Orthorhombic V2Mn2FeAl from first principles

V2Mn2FeAl was built from Nb2Mn3Al (P63/mmc) by replacing 33.3% of the Mn by Fe in an ordered pattern, then replacing Nb by V.

Our DFT code relaxed the cell in PBEsol, with our DFT code's soft PAW datasets, plane waves to 420 eV, Gaussian smearing of 0.1 eV. A copy was also relaxed with the machine-learned potential PET-OMat-S.

Computing times, on virtual CPUs of a shared AMD EPYC server
Method | k-points | One run
PBEsol (our DFT code) | 8×8×4 | 2.1 min on 1 CPU
r2SCAN (VASP) | 8×8×4 | not given
PET-OMat-S | n/a | under 1 s on 1 CPU
PBEsol+DMFT (w2dynamics) | 8×8×4 | not given
One run is the wall time to compute the 12-atom cell from scratch, at fixed geometry with those k-points, plus any analysis of its bands, orbitals and charges, which differs between methods. DMFT's k-points and times are for primitive cells, which can have fewer atoms, and one run covers its bands and all the iterations of its loop.

The formation energy's elemental references include antiferromagnetic fcc Mn. Bulk V2Mn2FeAl was computed with parallel spins. At its relaxed geometry under PBEsol, the lower of two antiparallel starts ends within 15 meV per magnetic atom, so the true order is left open.

Property | Method and value
Formation energy (eV/atom) | PBEsol gives −0.133, PET-OMat-S gives −0.160
Spin moment per atom (μB) | PBEsol gives 0.42
Volume per atom (Å³) | PBEsol gives 12.01, PET-OMat-S gives 12.46
Bulk modulus (GPa) | PBEsol gives 214, PET-OMat-S gives 164

It has no band gap in PBEsol, and the states at the Fermi level are mainly V d and Mn d. The hybrid HSE06 in our DFT code has no result, as its electronic state failed the program's own checks. The hybrid HISS in our DFT code has no result, as its electronic state failed the program's own checks. Dynamical mean-field theory (PBEsol+DMFT in w2dynamics; U = 6.6 eV and J = 0.82 eV on Fe d; U = 6 eV and J = 0.76 eV on Mn d; U = 4.9 eV and J = 0.64 eV on V d) describes the paramagnet at 600 K. Such results depend on U and J. The paramagnet is a metal whose quasiparticles are damped, so its mass enhancement is rough. It has a mass enhancement of 2.0 and unscreened d moments of up to 0.9 μB.

At 0 K, PBEsol finds no imaginary vibration at the zone centre.

data_V2Mn2FeAl
_symmetry_space_group_name_H-M 'Cmcm'
_symmetry_Int_Tables_number 63
_cell_length_a 4.598
_cell_length_b 8.163
_cell_length_c 7.678
_cell_angle_alpha 90
_cell_angle_beta 90
_cell_angle_gamma 90
loop_
_atom_site_label
_atom_site_fract_x
_atom_site_fract_y
_atom_site_fract_z
Al1 0 0 0
Fe1 0 0.1693 0.75
Mn1 0.2649 0.0899 0.25
V1 0 0.3327 0.0646